Relaxed structures from a DFT study of Sb on Zn's site in ZnSe (F-43m)

They can include metastable forms and reference structures, such as a clean host or a free molecule. Learned potentials proposed many of the starting structures, and made any amorphous part.

A periodic cell (SbSe64Zn63, charge -1), relaxed in r2SCAN:
128
Lattice="-11.333 0 11.333 0 11.333 11.333 -11.333 11.333 0" pbc="T T T"
Zn -5.667 5.648 0.029
Zn -8.452 8.454 0.042
Zn -2.86 2.877 0.057
Zn -2.834 5.668 2.844
Zn -5.683 8.506 2.84
Zn -5.667 2.82 2.864
Zn -8.51 5.663 2.853
Zn -11.3 8.443 2.999
Zn -14.224 11.391 3.026
Se -4.253 4.249 4.266
Se -7.091 7.081 4.263
Se -9.878 9.949 4.266
Se -12.711 12.801 4.284
Zn -8.505 2.828 5.681
Zn -11.337 5.625 5.725
Zn -5.677 5.664 5.678
Zn -14.168 8.49 5.679
Zn -8.507 8.512 5.674
Zn -2.838 8.497 5.679
Zn -17.035 11.318 5.72
Zn -11.327 11.337 5.675
Zn -5.689 11.323 5.658
Zn -14.164 14.17 5.682
Zn -11.34 16.968 5.653
Se -7.091 4.246 7.096
Se -9.914 7.08 7.093
Se -4.259 7.072 7.093
Se -12.747 9.917 7.091
Se -7.095 9.913 7.088
Se -15.592 12.752 7.094
Se -9.905 12.751 7.1
Se -12.75 15.569 7.09
Zn -2.93 11.345 8.433
Zn -11.328 19.715 8.411
Zn -11.297 2.862 8.518
Zn -14.168 5.661 8.528
Zn -8.506 5.67 8.517
Zn -16.993 8.481 8.524
Zn -11.334 8.501 8.506
Zn -5.712 8.469 8.5
Zn -14.17 11.341 8.502
Zn -8.496 11.335 8.518
Zn -19.783 11.364 8.501
Zn -17.006 14.163 8.515
Zn -11.327 14.168 8.511
Zn -5.666 14.162 8.508
Zn -14.202 16.949 8.497
Zn -8.494 16.992 8.503
Se -12.712 18.311 9.849
Se -9.897 4.254 9.944
Se -12.746 7.081 9.933
Se -7.09 7.061 9.936
Se -15.582 9.915 9.928
Se -9.915 9.912 9.931
Se -4.344 9.95 9.856
Se -12.75 12.749 9.927
Se -18.416 12.768 9.947
Se -7.077 12.751 9.937
Se -15.606 15.569 9.933
Se -9.904 15.576 9.933
Zn -2.407 8.921 10.903
Sb -0.505 10.743 11.123
Zn -14.169 8.499 11.345
Zn -8.49 8.496 11.348
Zn -17.008 11.33 11.344
Zn -11.335 11.332 11.343
Zn -14.17 14.175 11.342
Zn -8.496 14.163 11.348
Zn -11.33 5.661 11.351
Zn -5.674 11.331 11.371
Zn -19.795 14.21 11.419
Zn -16.952 17.044 11.399
Zn -11.331 16.978 11.359
Se -15.51 18.485 12.633
Se -12.739 4.252 12.783
Se -15.589 7.082 12.767
Se -9.907 7.074 12.77
Se -18.428 9.925 12.77
Se -12.749 9.909 12.766
Se -7.077 9.904 12.777
Se -15.585 12.746 12.763
Se -9.918 12.744 12.766
Se -4.239 12.736 12.793
Se -21.181 12.848 12.774
Se -18.363 15.623 12.775
Se -12.761 15.583 12.773
Se -7.087 15.57 12.782
Se -9.934 18.421 12.782
Se -13.142 20.89 13.279
Zn -19.852 11.428 14.139
Zn -14.226 17.079 14.113
Zn -16.917 19.775 14.115
Zn -11.327 8.49 14.181
Zn -14.173 11.332 14.179
Zn -8.499 11.324 14.182
Zn -22.572 14.176 14.164
Zn -16.995 14.177 14.192
Zn -11.346 14.167 14.177
Zn -19.802 16.997 14.189
Se -12.755 7.077 15.598
Se -15.589 9.905 15.593
Se -9.913 9.906 15.604
Se -12.749 12.739 15.601
Se -7.092 12.74 15.611
Se -18.402 12.753 15.601
Se -21.222 15.597 15.611
Se -15.567 15.605 15.575
Se -9.921 15.57 15.603
Se -18.377 18.421 15.579
Se -12.758 18.328 15.671
Se -15.661 21.232 15.677
Zn -11.341 11.312 17.023
Zn -19.815 14.168 17.011
Zn -14.169 14.188 16.985
Zn -16.991 16.996 17.004
Zn -19.799 19.818 16.989
Se -21.213 18.347 18.345
Se -12.761 9.901 18.433
Se -9.919 12.737 18.438
Se -15.63 12.779 18.355
Se -18.403 15.579 18.429
Se -15.581 18.4 18.445
Se -18.409 21.227 18.44
Se -12.759 15.563 18.451
Se -21.059 21.024 21.038
Se -12.925 12.882 21.112
Se -15.599 15.583 21.272
Se -18.392 18.373 21.271

A periodic cell (SbSe64Zn63, atomic moments summing to 0.5 μB), relaxed in r2SCAN:
128
Lattice="-11.333 0 11.333 0 11.333 11.333 -11.333 11.333 0" pbc="T T T"
Zn -5.627 5.622 0.007
Sb -10.893 10.798 0.438
Zn -5.677 2.842 2.834
Zn -2.952 0.059 2.913
Zn -0.061 2.902 2.88
Zn -8.448 11.331 2.885
Se -7.088 7.091 4.245
Se -9.927 9.916 4.249
Se -4.254 4.255 4.251
Se -12.764 12.749 4.259
Zn -8.499 2.842 5.657
Zn -2.841 2.846 5.676
Zn -11.327 5.623 5.706
Zn -5.668 5.679 5.666
Zn -8.505 8.506 5.667
Zn -11.341 11.33 5.673
Zn -5.635 11.319 5.698
Zn -8.496 14.15 5.673
Zn -11.338 16.981 5.656
Se -7.083 4.255 7.08
Se -9.917 7.082 7.083
Se -4.248 7.089 7.085
Se -12.755 9.907 7.081
Se -7.086 9.911 7.088
Se -15.584 12.749 7.082
Se -9.924 12.742 7.086
Se -12.755 15.584 7.09
Zn -8.42 0.06 8.382
Zn -0.026 8.437 8.409
Zn -5.657 2.846 8.492
Zn -8.503 5.672 8.496
Zn -2.83 5.681 8.503
Zn -11.337 8.495 8.502
Zn -5.669 8.504 8.505
Zn -14.169 11.329 8.497
Zn -8.503 11.333 8.505
Zn -5.652 14.146 8.507
Zn -11.338 14.164 8.501
Zn -8.491 16.972 8.499
Se -9.928 4.253 9.897
Se -12.75 7.071 9.916
Se -7.083 7.075 9.917
Se -15.585 9.907 9.912
Se -9.917 9.908 9.918
Se -4.253 9.92 9.912
Se -18.406 12.75 9.902
Se -12.751 12.741 9.915
Se -7.083 12.739 9.923
Se -15.576 15.584 9.912
Se -9.921 15.576 9.919
Se -12.744 18.427 9.923
Zn -8.452 2.904 11.27
Zn -11.332 5.661 11.335
Zn -2.927 8.436 11.307
Zn -14.164 8.495 11.329
Zn -8.5 8.493 11.334
Zn -16.994 11.329 11.326
Zn -11.333 11.328 11.333
Zn -5.667 11.325 11.342
Zn -14.165 14.164 11.329
Zn -8.501 14.161 11.334
Zn -17.01 16.981 11.328
Zn -11.332 16.997 11.335
Se -12.769 4.253 12.739
Se -15.584 7.082 12.75
Se -18.417 9.915 12.74
Se -12.748 9.908 12.75
Se -15.58 12.742 12.743
Se -4.265 12.767 12.744
Se -12.747 15.576 12.746
Se -9.924 18.427 12.743
Se -9.916 7.072 12.75
Se -7.083 9.904 12.754
Se -9.915 12.741 12.751
Se -18.4 15.578 12.757
Se -7.09 15.583 12.753
Se -15.614 18.362 12.764
Se -21.075 12.974 12.922
Se -13.064 21.021 13.016
Zn -14.17 5.672 14.164
Zn -16.999 8.505 14.161
Zn -11.332 8.493 14.166
Zn -14.161 11.332 14.164
Zn -8.498 11.328 14.169
Zn -16.993 14.15 14.17
Zn -11.332 14.161 14.166
Zn -19.838 16.987 14.162
Zn -14.168 16.972 14.175
Zn -8.507 17.009 14.16
Zn -17.01 19.812 14.167
Zn -11.349 19.764 14.243
Se -12.749 7.075 15.584
Se -15.578 9.91 15.581
Se -9.912 9.904 15.584
Se -18.374 12.738 15.625
Se -12.743 12.739 15.584
Se -7.082 12.748 15.584
Se -21.243 15.578 15.599
Se -15.577 15.552 15.593
Se -9.914 15.582 15.577
Se -12.758 18.344 15.638
Se -18.416 18.385 15.584
Se -15.616 21.219 15.616
Zn -14.161 8.503 16.998
Zn -11.324 11.325 17
Zn -5.667 11.33 16.999
Zn -14.159 14.146 17.015
Zn -16.997 16.974 17.003
Zn -19.832 19.812 16.99
Zn -14.168 19.809 17.009
Se -12.754 9.919 18.414
Se -15.56 12.725 18.44
Se -9.923 12.767 18.402
Se -12.742 15.546 18.438
Se -18.407 15.552 18.422
Se -21.236 18.362 18.386
Se -15.577 18.383 18.423
Se -18.384 21.219 18.384
Zn -14.16 16.971 19.84
Zn -16.99 19.809 19.831
Zn -14.116 11.366 19.883
Zn -11.373 14.117 19.877
Se -20.981 21.022 20.937
Se -18.36 18.344 21.241
Se -12.698 12.7 21.302
Se -15.561 15.546 21.258
Zn -14.122 14.117 22.628
Zn -19.755 19.762 22.651

A periodic cell (SbSe64Zn63, charge +2, atomic moments summing to 0.7 μB), relaxed in r2SCAN:
128
Lattice="-11.333 0 11.333 0 11.333 11.333 -11.333 11.333 0" pbc="T T T"
Zn -5.669 5.668 0.018
Zn -2.924 2.925 0.075
Zn -8.418 8.418 0.064
Zn -5.684 2.85 2.849
Zn -8.486 5.653 2.847
Zn -5.652 8.486 2.848
Zn -2.924 0.07 2.925
Zn -0.075 2.925 2.926
Zn -2.851 5.686 2.85
Zn -11.268 8.418 2.916
Zn -8.417 11.264 2.917
Se -4.251 4.25 4.252
Se -7.083 7.081 4.251
Se -9.917 9.915 4.268
Se -12.749 12.747 4.27
Zn -8.483 2.85 5.648
Zn -5.666 0.018 5.667
Zn -2.85 2.85 5.685
Zn -11.314 5.668 5.665
Zn -5.667 5.668 5.667
Zn -0.019 5.668 5.669
Zn -14.164 8.503 5.686
Zn -8.485 8.485 5.682
Zn -2.849 8.485 5.65
Zn -11.333 11.333 5.704
Zn -5.667 11.313 5.667
Zn -8.503 14.164 5.688
Se -7.081 4.25 7.082
Se -9.916 7.085 7.086
Se -4.25 7.081 7.083
Se -12.751 9.913 7.09
Se -7.086 9.914 7.087
Se -15.58 12.748 7.087
Se -9.915 12.749 7.09
Se -12.749 15.579 7.088
Zn -8.409 0.071 8.409
Zn -11.257 2.925 8.409
Zn -0.067 8.417 8.416
Zn -2.917 11.262 8.416
Zn -5.649 2.85 8.485
Zn -14.164 5.688 8.502
Zn -8.482 5.686 8.483
Zn -2.848 5.652 8.486
Zn -16.981 8.504 8.502
Zn -11.328 8.506 8.504
Zn -5.682 8.485 8.485
Zn -14.162 11.338 8.505
Zn -8.505 11.329 8.505
Zn -11.338 14.162 8.506
Zn -5.688 14.164 8.503
Zn -8.504 16.981 8.503
Se -9.916 4.269 9.917
Se -12.751 7.088 9.915
Se -7.084 7.085 9.918
Se -15.578 9.914 9.916
Se -9.916 9.915 9.917
Se -4.267 9.915 9.919
Se -18.397 12.747 9.918
Se -12.749 12.747 9.918
Se -7.089 12.749 9.916
Se -15.579 15.579 9.917
Se -9.915 15.575 9.916
Se -12.748 18.398 9.919
Sb -11.332 0.003 11.334
Zn -8.408 2.926 11.26
Zn -11.333 5.706 11.333
Zn -5.664 5.668 11.315
Zn -2.916 8.417 11.269
Zn -14.162 8.506 11.338
Zn -8.504 8.506 11.329
Zn -16.964 11.334 11.333
Zn -11.333 11.334 11.333
Zn -5.703 11.333 11.333
Zn -14.161 14.162 11.328
Zn -8.505 14.162 11.338
Zn -11.333 16.965 11.333
Se -12.749 4.269 12.75
Se -15.581 7.085 12.749
Se -18.4 9.915 12.749
Se -12.749 9.915 12.75
Se -9.917 12.747 12.749
Se -4.269 12.747 12.749
Se -7.087 15.579 12.75
Se -9.918 18.399 12.748
Se -9.915 7.088 12.752
Se -7.088 9.914 12.751
Se -15.577 12.749 12.752
Se -18.399 15.597 12.765
Se -12.75 15.575 12.751
Se -15.595 18.401 12.764
Se -21.138 12.866 12.862
Se -12.863 21.141 12.864
Zn -8.502 5.688 14.165
Zn -11.338 8.506 14.162
Zn -5.685 8.503 14.164
Zn -14.162 11.329 14.161
Zn -8.504 11.338 14.162
Zn -16.979 14.164 14.164
Zn -11.328 14.162 14.161
Zn -14.163 16.981 14.163
Se -12.749 7.085 15.581
Se -15.58 9.914 15.58
Se -9.915 9.914 15.578
Se -12.751 12.749 15.577
Se -7.085 12.748 15.581
Se -18.402 12.762 15.598
Se -21.235 15.597 15.6
Se -15.583 15.583 15.584
Se -9.916 15.579 15.579
Se -18.414 18.414 15.585
Se -12.762 18.401 15.596
Se -15.598 21.233 15.599
Zn -8.502 8.504 16.981
Zn -11.333 11.334 16.962
Zn -14.163 14.164 16.979
Zn -17 17 17
Se -12.748 9.915 18.398
Se -9.916 12.747 18.396
Se -15.596 12.761 18.403
Se -18.416 15.583 18.416
Se -12.764 15.596 18.401
Se -21.236 18.401 18.404
Se -15.585 18.414 18.415
Se -18.401 21.234 18.401
Se -12.858 12.863 21.14
Se -21.137 21.141 21.135
Se -15.598 15.596 21.235
Se -18.404 18.401 21.236

A periodic cell (SbSe27Zn26, charge -1), relaxed in r2SCAN:
54
Lattice="-8.4998 0 8.4998 0 8.4998 8.4998 -8.4998 8.4998 0" pbc="T T T"
Sb -8.638 9.007 0.755
Zn -0.414 2.465 2.494
Se -7.09 7.125 4.214
Se -4.266 4.262 4.251
Se -10.039 9.846 4.349
Zn -5.67 5.721 5.637
Zn -8.434 2.838 5.67
Zn -2.857 2.861 5.699
Zn -8.518 8.499 5.687
Zn -2.754 8.471 5.731
Se -12.74 9.848 7.016
Se -7.033 4.269 7.078
Se -9.925 7.041 7.075
Se -4.249 7.092 7.099
Se -7.097 9.904 7.093
Se -9.908 12.753 7.069
Zn -13.966 11.395 8.368
Zn -8.489 5.669 8.499
Zn -2.82 5.655 8.454
Zn -11.341 8.489 8.492
Zn -5.679 8.511 8.523
Zn -8.53 11.334 8.502
Se -10.001 4.33 9.88
Se -12.775 7.055 9.874
Se -7.081 7.058 9.928
Se -9.935 9.896 9.921
Se -4.257 9.916 9.932
Se -12.67 12.785 9.908
Se -7.105 12.755 9.91
Se -10.158 15.395 10.146
Se -14.994 10.382 10.243
Zn -11.364 5.721 11.344
Zn -8.513 8.492 11.336
Zn -5.684 11.349 11.321
Zn -14.027 8.503 11.359
Zn -11.342 11.326 11.358
Zn -14.261 14.023 11.351
Zn -8.509 14.121 11.38
Zn -11.482 16.954 11.449
Se -15.761 12.602 12.639
Se -7.074 9.903 12.739
Se -9.911 7.069 12.761
Se -9.903 12.706 12.805
Se -12.867 15.471 12.774
Se -12.661 9.893 12.867
Zn -14.258 11.361 14.079
Zn -16.893 14.109 14.097
Zn -11.373 14.14 14.168
Zn -14.24 16.893 14.17
Se -12.846 12.743 15.542
Se -15.654 15.548 15.51
Se -9.948 10.037 15.584
Zn -14.256 14.214 16.902
Zn -11.42 11.419 16.98

A periodic cell (SbSe27Zn26, charge +3), relaxed in HSE06:
54
Lattice="-8.4998 0 8.4998 0 8.4998 8.4998 -8.4998 8.4998 0" pbc="T T T"
Zn -2.941 2.942 0.106
Zn -5.592 5.59 0.123
Zn -5.651 2.829 2.844
Zn -2.842 5.643 2.844
Zn -2.92 0.118 2.923
Zn -0.11 2.937 2.939
Zn -8.372 5.587 2.913
Zn -5.574 8.376 2.928
Se -4.247 4.23 4.253
Se -7.08 7.079 4.29
Se -9.9 9.903 4.28
Zn -5.575 0.12 5.575
Zn -8.392 2.938 5.561
Zn -0.123 5.586 5.586
Zn -2.934 8.381 5.565
Zn -2.842 2.831 5.66
Zn -5.651 5.643 5.662
Zn -11.315 5.705 5.685
Zn -8.497 8.5 5.706
Zn -5.7 11.322 5.695
Se -7.092 4.266 7.093
Se -9.911 7.082 7.088
Se -4.277 7.083 7.087
Se -12.722 9.903 7.099
Se -7.084 9.909 7.088
Se -9.91 12.707 7.089
Zn -5.563 2.936 8.393
Zn -2.909 5.587 8.383
Sb -8.5 0.024 8.501
Zn -8.5 5.706 8.499
Zn -11.296 8.499 8.502
Zn -5.703 8.501 8.498
Zn -8.499 11.296 8.501
Se -9.907 4.266 9.907
Se -12.714 7.08 9.919
Se -7.087 7.084 9.911
Se -9.914 9.909 9.915
Se -4.271 9.903 9.901
Se -7.083 12.703 9.916
Se -12.737 12.763 9.943
Se -15.52 9.957 9.983
Se -9.943 15.542 9.952
Zn -5.686 5.704 11.313
Zn -8.502 8.5 11.294
Zn -11.305 11.322 11.3
Se -9.916 7.083 12.717
Se -7.097 9.905 12.723
Se -12.754 9.951 12.745
Se -9.941 12.766 12.734
Se -12.749 15.566 12.75
Se -15.557 12.764 12.762
Se -9.982 9.961 15.517
Se -12.768 12.768 15.556
Se -15.55 15.54 15.551

A periodic cell (SbSe27Zn26, charge +2, net moment 1 μB), relaxed in HSE06:
54
Lattice="-8.4998 0 8.4998 0 8.4998 8.4998 -8.4998 8.4998 0" pbc="T T T"
Zn -2.91 2.913 0.083
Zn -5.602 5.605 0.066
Zn -5.662 2.845 2.836
Zn -2.844 5.663 2.842
Zn -2.915 0.08 2.916
Zn -0.083 2.915 2.912
Zn -8.431 5.604 2.899
Zn -5.604 8.428 2.897
Se -4.248 4.242 4.252
Se -7.086 7.083 4.266
Se -9.911 9.909 4.271
Zn -5.584 0.08 5.584
Zn -8.415 2.913 5.589
Zn -0.07 5.601 5.598
Zn -2.898 8.424 5.601
Zn -2.836 2.843 5.665
Zn -11.316 5.689 5.683
Zn -5.656 5.663 5.657
Zn -8.499 8.503 5.691
Zn -5.685 11.32 5.684
Se -7.085 4.267 7.088
Se -9.913 7.084 7.087
Se -4.264 7.083 7.088
Se -12.73 9.909 7.088
Se -7.085 9.911 7.087
Se -9.91 12.734 7.09
Zn -5.588 2.915 8.419
Zn -2.901 5.601 8.432
Zn -8.5 5.697 8.499
Zn -11.31 8.503 8.5
Zn -5.69 8.504 8.499
Zn -8.499 11.315 8.5
Sb -8.495 16.985 8.504
Se -9.912 4.268 9.914
Se -12.735 7.083 9.913
Se -7.085 7.084 9.914
Se -9.913 9.911 9.914
Se -4.268 9.91 9.913
Se -12.747 12.747 9.941
Se -7.087 12.736 9.912
Se -15.49 10.025 10.011
Se -10.041 15.48 10.039
Zn -5.684 5.689 11.316
Zn -8.5 8.503 11.308
Zn -11.315 11.32 11.315
Se -9.912 7.083 12.733
Se -7.085 9.91 12.73
Se -12.748 9.932 12.751
Se -15.559 12.747 12.752
Se -9.937 12.746 12.75
Se -12.749 15.554 12.751
Se -10.002 10.014 15.496
Se -15.462 15.48 15.457
Se -12.749 12.747 15.561

A periodic cell (SbSe27Zn26, charge +1), relaxed in HSE06:
54
Lattice="-8.4998 0 8.4998 0 8.4998 8.4998 -8.4998 8.4998 0" pbc="T T T"
Zn -2.836 2.852 0.079
Zn -5.69 2.92 2.809
Zn -0.065 2.905 2.892
Zn -8.53 5.64 2.902
Zn -5.623 8.495 2.876
Zn -2.958 0.103 2.953
Se -4.253 4.283 4.246
Se -7.105 7.107 4.242
Se -9.929 9.945 4.28
Zn -5.546 0.105 5.544
Zn -5.67 5.706 5.648
Zn -8.42 2.852 5.662
Zn -2.821 2.907 5.676
Zn -11.31 5.666 5.689
Zn -2.828 8.449 5.672
Zn -8.506 8.525 5.682
Zn -5.656 11.318 5.685
Se -7.074 4.285 7.085
Se -9.912 7.094 7.087
Se -4.262 7.09 7.101
Se -12.716 9.947 7.071
Se -7.09 9.928 7.096
Se -9.901 12.805 7.1
Zn -5.606 2.907 8.434
Zn -14.095 5.639 8.471
Zn -2.911 5.627 8.502
Zn -8.496 5.703 8.504
Zn -11.317 8.526 8.495
Zn -5.682 8.52 8.509
Zn -8.5 11.36 8.5
Sb -8.39 16.774 8.611
Se -9.914 4.284 9.925
Se -12.755 7.106 9.895
Se -7.075 7.088 9.924
Se -9.903 9.928 9.911
Se -4.287 9.947 9.933
Se -7.108 12.824 9.891
Se -15.49 10.072 10.005
Se -12.757 12.716 9.951
Se -10.217 15.459 10.177
Zn -11.349 5.706 11.33
Zn -5.675 5.672 11.327
Zn -8.49 8.52 11.317
Zn -11.314 11.318 11.345
Se -9.896 7.09 12.739
Se -7.066 9.946 12.713
Se -15.55 12.716 12.743
Se -12.713 9.9 12.787
Se -9.913 12.697 12.804
Se -12.741 15.533 12.76
Zn -8.497 5.629 14.092
Se -15.321 15.463 15.288
Se -9.876 9.905 15.621
Se -12.695 12.697 15.586

A periodic cell (SbSe27Zn26, net moment 1 μB), relaxed in HSE06:
54
Lattice="-8.4998 0 8.4998 0 8.4998 8.4998 -8.4998 8.4998 0" pbc="T T T"
Sb -8.066 7.893 0.425
Zn -5.696 2.917 2.798
Zn -0.075 2.908 2.834
Zn -2.97 0.134 2.899
Zn -8.531 5.649 2.899
Se -4.263 4.307 4.23
Se -7.109 7.123 4.243
Se -9.943 9.965 4.257
Zn -5.59 0.137 5.523
Zn -2.831 2.93 5.661
Zn -5.68 5.725 5.655
Zn -8.52 8.543 5.665
Se -7.107 4.287 7.046
Se -9.931 7.103 7.061
Se -4.257 7.128 7.07
Se -7.096 9.948 7.073
Se -12.734 9.967 7.051
Se -9.909 12.831 7.085
Zn -5.659 2.911 8.417
Zn -14.088 5.647 8.463
Zn -8.511 5.701 8.483
Zn -2.925 5.67 8.487
Zn -11.328 8.542 8.473
Zn -5.677 8.539 8.493
Zn -8.511 11.374 8.483
Se -9.946 4.285 9.887
Se -12.748 7.123 9.887
Se -7.093 7.108 9.898
Se -9.92 9.947 9.899
Se -4.281 9.993 9.886
Se -12.779 12.726 9.919
Se -7.111 12.819 9.88
Se -15.48 10.079 10.008
Se -10.245 15.433 10.202
Zn -11.336 5.724 11.315
Zn -5.691 5.682 11.304
Zn -8.499 8.538 11.317
Zn -11.338 11.345 11.343
Zn -14.128 8.525 11.366
Se -9.923 7.13 12.739
Se -7.107 9.992 12.714
Se -15.575 12.725 12.717
Se -12.765 15.569 12.727
Se -12.71 9.903 12.781
Se -9.915 12.709 12.791
Zn -8.507 5.671 14.07
Zn -11.253 8.577 14.242
Zn -14.15 11.343 14.155
Zn -8.556 11.293 14.234
Zn -11.34 14.171 14.151
Se -15.285 15.433 15.249
Se -12.7 12.707 15.576
Se -9.791 9.828 15.703
Zn -11.259 11.292 16.937

A periodic cell (SbSe27Zn26, charge -1), relaxed in HSE06:
54
Lattice="-8.4998 0 8.4998 0 8.4998 8.4998 -8.4998 8.4998 0" pbc="T T T"
Zn -2.781 2.811 0.071
Zn -5.739 2.96 2.811
Zn -8.543 5.694 2.994
Zn -2.955 0.204 3.074
Se -4.261 4.299 4.234
Se -7.056 7.156 4.233
Se -9.849 10.022 4.27
Zn -2.846 2.867 5.648
Zn -5.619 0.137 5.654
Zn -11.303 5.654 5.689
Zn -5.699 5.705 5.654
Zn -8.487 8.543 5.667
Zn -8.458 2.765 5.811
Se -9.86 12.703 7.001
Se -7.049 4.27 7.108
Se -9.892 7.107 7.084
Se -4.302 7.133 7.053
Se -7.05 9.941 7.097
Se -12.734 9.988 7.1
Zn -2.521 5.98 8.24
Zn -14.113 5.686 8.443
Zn -8.472 5.699 8.502
Zn -11.322 8.545 8.478
Zn -5.665 8.524 8.535
Zn -8.494 11.35 8.493
Sb -8.887 16.089 8.506
Zn -14.112 11.424 8.623
Se -15.576 9.976 9.804
Se -12.612 12.842 9.811
Se -9.892 4.285 9.934
Se -12.756 7.122 9.887
Se -7.05 7.085 9.95
Se -9.898 9.935 9.921
Se -7.156 12.875 9.892
Se -4.295 9.975 9.976
Se -10.496 15.275 10.593
Zn -14.209 8.63 11.238
Zn -16.881 11.346 11.248
Zn -11.339 5.725 11.31
Zn -8.492 8.514 11.335
Zn -11.347 11.413 11.306
Zn -14.029 14.159 11.287
Se -12.715 9.921 12.716
Se -7.088 9.967 12.739
Se -15.481 12.718 12.673
Se -9.903 7.089 12.751
Se -9.885 12.63 12.886
Se -12.785 15.585 12.867
Zn -16.951 14.086 14.041
Zn -14.117 11.332 14.148
Zn -11.334 8.531 14.17
Se -15.377 15.449 15.288
Se -12.684 12.685 15.616
Se -9.883 9.792 15.709

A periodic cell (SbSe27Zn26, charge -2, net moment 1 μB), relaxed in HSE06:
54
Lattice="-8.4998 0 8.4998 0 8.4998 8.4998 -8.4998 8.4998 0" pbc="T T T"
Zn -8.431 5.884 2.69
Zn -5.666 2.877 2.825
Zn -3.037 0.252 3.061
Se -4.231 4.284 4.242
Se -7.024 7.141 4.241
Se -9.868 10.004 4.263
Zn -8.486 8.518 5.641
Zn -5.733 0.132 5.744
Zn -2.818 2.873 5.673
Zn -5.661 5.704 5.672
Se -4.226 7.142 7.035
Se -9.869 12.721 7.043
Se -7.056 4.263 7.07
Se -9.905 7.094 7.053
Se -7.039 9.917 7.058
Se -12.735 9.975 7.1
Zn -11.215 2.818 8.424
Zn -2.609 5.936 8.401
Zn -8.463 5.694 8.472
Zn -11.327 8.519 8.477
Zn -5.623 8.516 8.502
Zn -8.465 11.331 8.473
Zn -14.193 11.349 8.585
Sb -8.886 15.793 8.93
Se -15.635 9.883 9.803
Se -12.709 12.764 9.813
Se -9.891 4.286 9.906
Se -12.75 7.096 9.892
Se -7.041 7.094 9.917
Se -9.893 9.919 9.901
Se -4.248 10.001 9.891
Se -7.042 12.729 9.883
Se -10.791 15.177 10.81
Zn -8.405 2.83 11.232
Zn -11.31 5.723 11.319
Zn -8.471 8.519 11.334
Zn -14.192 8.621 11.255
Zn -11.311 11.43 11.306
Zn -14.056 14.166 11.297
Se -12.689 9.93 12.703
Se -7.089 9.973 12.744
Se -15.523 12.723 12.684
Se -9.81 12.734 12.739
Se -9.88 7.095 12.761
Se -12.907 15.62 12.922
Zn -14.108 11.336 14.122
Zn -16.926 14.13 14.117
Zn -11.29 14.164 14.071
Zn -11.242 8.623 14.202
Zn -8.562 11.329 14.223
Se -12.668 12.717 15.546
Se -15.463 15.51 15.474
Se -9.782 9.86 15.667
Zn -14.108 14.13 16.938

A periodic cell (SbSe27Zn26, charge -1), relaxed in HSE06:
54
Lattice="-8.4998 0 8.4998 0 8.4998 8.4998 -8.4998 8.4998 0" pbc="T T T"
Zn -5.668 2.932 2.812
Zn -8.494 5.682 2.87
Zn -3.001 0.241 3.012
Se -4.227 4.313 4.246
Se -7.068 7.128 4.233
Se -9.883 10.01 4.277
Zn -5.6 0.192 5.616
Zn -11.317 5.682 5.641
Zn -8.523 2.821 5.743
Zn -2.793 2.935 5.687
Zn -5.655 5.729 5.669
Zn -8.495 8.531 5.656
Se -7.058 4.286 7.074
Se -9.905 7.106 7.071
Se -4.218 7.129 7.083
Se -7.064 9.94 7.077
Se -12.702 10.009 7.093
Se -9.871 12.822 7.093
Zn -11.228 2.823 8.443
Zn -14.088 5.679 8.436
Zn -5.724 2.825 8.538
Zn -8.477 5.698 8.49
Zn -2.864 5.684 8.512
Zn -11.321 8.539 8.483
Zn -5.643 8.532 8.507
Zn -8.479 11.37 8.493
Sb -8.688 15.89 8.732
Se -15.636 9.876 9.828
Se -9.895 4.283 9.911
Se -12.738 7.118 9.898
Se -7.056 7.107 9.919
Se -9.894 9.945 9.909
Se -4.262 10.011 9.896
Se -12.785 12.705 9.905
Se -7.07 12.812 9.888
Se -10.547 15.275 10.557
Zn -8.431 2.826 11.244
Zn -11.304 5.73 11.316
Zn -8.469 8.54 11.333
Zn -14.192 8.598 11.27
Zn -11.328 11.366 11.344
Zn -14.13 14.183 11.331
Se -12.721 9.901 12.742
Se -7.078 10.008 12.719
Se -15.554 12.718 12.703
Se -9.882 7.118 12.752
Se -9.884 12.704 12.802
Se -12.804 15.617 12.819
Zn -8.422 5.685 14.103
Zn -14.126 11.345 14.139
Zn -11.25 8.598 14.21
Se -15.294 15.523 15.312
Se -12.685 12.715 15.568
Se -9.805 9.868 15.66

A periodic cell (SbSe27Zn26, charge +3), relaxed in DD-RSH-CAM:
54
Lattice="-8.4998 0 8.4998 0 8.4998 8.4998 -8.4998 8.4998 0" pbc="T T T"
Zn -2.939 2.939 0.103
Zn -5.589 5.588 0.118
Zn -5.654 2.828 2.842
Zn -2.84 5.643 2.842
Zn -2.917 0.114 2.92
Zn -0.106 2.934 2.936
Zn -8.376 5.585 2.916
Zn -5.571 8.382 2.93
Se -4.247 4.232 4.253
Se -7.08 7.081 4.286
Se -9.898 9.902 4.278
Zn -5.579 0.115 5.579
Zn -8.394 2.937 5.562
Zn -0.119 5.586 5.586
Zn -2.933 8.386 5.565
Zn -2.84 2.829 5.662
Zn -5.654 5.643 5.663
Zn -11.315 5.705 5.685
Zn -8.496 8.498 5.706
Zn -5.699 11.32 5.695
Se -7.094 4.264 7.096
Se -9.912 7.083 7.089
Se -4.276 7.085 7.087
Se -12.724 9.901 7.102
Se -7.084 9.909 7.087
Se -9.908 12.712 7.092
Zn -5.565 2.934 8.397
Zn -2.91 5.587 8.386
Sb -8.503 0.036 8.496
Zn -8.5 5.705 8.5
Zn -11.296 8.497 8.503
Zn -5.703 8.499 8.497
Zn -8.499 11.295 8.501
Se -9.904 4.264 9.904
Se -12.718 7.082 9.917
Se -7.087 7.084 9.911
Se -9.914 9.909 9.914
Se -4.271 9.902 9.9
Se -7.086 12.71 9.913
Se -12.739 12.763 9.946
Se -9.93 15.549 9.941
Se -15.53 9.948 9.973
Zn -5.686 5.703 11.313
Zn -8.502 8.498 11.294
Zn -11.305 11.32 11.301
Se -9.915 7.085 12.719
Se -7.099 9.903 12.725
Se -12.753 9.957 12.747
Se -9.947 12.765 12.737
Se -12.749 15.567 12.749
Se -15.554 12.764 12.76
Se -9.973 9.956 15.524
Se -12.763 12.766 15.551
Se -15.562 15.55 15.565
